Relaxed structures: Hf2Si6C5Ge3

In Hf2Si6C5Ge3, every Hf atom was replaced by Zr or Pb. Each began in the structure of Hf2Si6C5Ge3, and the atoms and the lattice relaxed within its symmetry.

Hf2Si6C5Ge3 (P3m1), unstable to distortion according to a learned potential, relaxed in PBE (VASP):
{"group": "P3m1", "cell": {"a": 3.266, "c": 25.409}, "sites": [["C", "1a", 0, 0, 0.9153], ["C", "1b", "1/3", "2/3", 0.0141], ["C", "1b", "1/3", "2/3", 0.211], ["C", "1b", "1/3", "2/3", 0.4874], ["C", "1c", "2/3", "1/3", 0.1126], ["Ge", "1a", 0, 0, 0.3447], ["Ge", "1b", "1/3", "2/3", 0.7982], ["Ge", "1c", "2/3", "1/3", 0.6524], ["Hf", "1a", 0, 0, 0.4535], ["Hf", "1b", "1/3", "2/3", 0.5693], ["Si", "1a", 0, 0, 0.9912], ["Si", "1b", "1/3", "2/3", 0.0894], ["Si", "1b", "1/3", "2/3", 0.2862], ["Si", "1b", "1/3", "2/3", 0.893], ["Si", "1c", "2/3", "1/3", 0.188], ["Si", "1c", "2/3", "1/3", 0.7457]]}

Zr2Si6C5Ge3 (P3m1), unstable to distortion according to a learned potential, relaxed in PBE (VASP):
{"group": "P3m1", "cell": {"a": 3.273, "c": 25.506}, "sites": [["C", "1a", 0, 0, 0.9155], ["C", "1b", "1/3", "2/3", 0.0139], ["C", "1b", "1/3", "2/3", 0.21], ["C", "1b", "1/3", "2/3", 0.4881], ["C", "1c", "2/3", "1/3", 0.1119], ["Ge", "1a", 0, 0, 0.3434], ["Ge", "1b", "1/3", "2/3", 0.799], ["Ge", "1c", "2/3", "1/3", 0.6541], ["Si", "1a", 0, 0, 0.9911], ["Si", "1b", "1/3", "2/3", 0.0889], ["Si", "1b", "1/3", "2/3", 0.2848], ["Si", "1b", "1/3", "2/3", 0.8934], ["Si", "1c", "2/3", "1/3", 0.1871], ["Si", "1c", "2/3", "1/3", 0.7471], ["Zr", "1a", 0, 0, 0.4533], ["Zr", "1b", "1/3", "2/3", 0.5703]]}

Pb2Si6C5Ge3 (P3m1), unstable to distortion according to a learned potential, relaxed in PBE (VASP):
{"group": "P3m1", "cell": {"a": 3.217, "c": 29.027}, "sites": [["C", "1a", 0, 0, 0.928], ["C", "1b", "1/3", "2/3", 0.015], ["C", "1b", "1/3", "2/3", 0.1878], ["C", "1b", "1/3", "2/3", 0.498], ["C", "1c", "2/3", "1/3", 0.1014], ["Ge", "1a", 0, 0, 0.3088], ["Ge", "1b", "1/3", "2/3", 0.824], ["Ge", "1c", "2/3", "1/3", 0.6878], ["Pb", "1a", 0, 0, 0.449], ["Pb", "1b", "1/3", "2/3", 0.5761], ["Si", "1a", 0, 0, 0.9943], ["Si", "1b", "1/3", "2/3", 0.0809], ["Si", "1b", "1/3", "2/3", 0.2537], ["Si", "1b", "1/3", "2/3", 0.9076], ["Si", "1c", "2/3", "1/3", 0.1675], ["Si", "1c", "2/3", "1/3", 0.7722]]}
